Crystal record: Zr2VC3 (Immm)

This crystal was built from ZrC (Fm-3m) by replacing 33.3% of the Zr by V in an ordered pattern.

How was it computed?
PBEsol: plane-wave DFT (VASP), gave the structure
PET-OMat-S: machine-learned potential, relaxed for itself

Computing times, on virtual CPUs of a shared server
Method | k-points | One run
PBEsol (VASP) | 11×11×11 | 3.4 min on 1 CPU
r2SCAN (VASP) | 11×11×11 | 2.3 min on 4 CPUs
PET-OMat-S | n/a | under 1 s on 1 CPU
One run is the wall time to compute the 6-atom cell from scratch, at fixed geometry with those k-points, plus any analysis of its bands, orbitals and charges, which differs between methods.

The formation energy's elemental references include diamond-cubic C. The plasma energy is the unscreened one, from the bands' slopes on the Fermi surface, which was sampled on a fine grid of its own, and not on the k-mesh. It is not the plasmon's energy, which is shifted by transitions between bands. Among metals that have been measured, Drude fits to optical data mostly come within 10% of such values for simple and noble metals. They are up to about 40% lower for transition metals and their compounds, and lower still for strongly correlated ones. The mean over directions is a root mean square. The product ρλ of resistivity and mean free path follows from the Fermi surface alone, which was sampled on a fine grid of its own, and not on the k-mesh. It assumes one mean free path λ for all electrons, and gives neither ρ nor λ by itself. The smaller it is, the less resistivity a thin film's or wire's surfaces add. As a guide to real films it is rough: among metals that have been measured, fits to resistivity against thickness match it for some, and are larger for most, at times tenfold. The mean over directions is a harmonic one.

Where are the atoms?
The crystal is orthorhombic (Immm). Its primitive cell in extended XYZ format, in Å:
6
Lattice="2.249 -2.249 0 0 0 -4.5277 4.4915 2.2425 -2.2638" pbc="T T T"
C 4.574 0.076 -2.264
C 0 0 -2.264
C 2.167 -0.082 -4.528
V 0 0 0
Zr 2.249 0 -2.264
Zr 4.491 -0.007 -4.528

What does the calculation predict?
Property | Method and value
Formation energy (eV/atom) | PBEsol gives −0.657, PET-OMat-S gives −0.645
Volume per atom (Å³) | PBEsol gives 11.43, PET-OMat-S gives 11.71
Drude plasma energy (mean over directions), in eV | PBEsol gives 4.28
Resistivity times mean free path, ρλ (mean over directions), in 10⁻¹⁶ Ω m² | PBEsol gives 12.8

It has no band gap in PBEsol, and the states at the Fermi level are mainly V d, C p and Zr d.

What is known of its stability?
At 0 K, PBEsol finds no imaginary vibration at the zone centre. Its PBEsol energy of mixing from ZrC and VC in the Fm-3m structure is +142 meV/atom.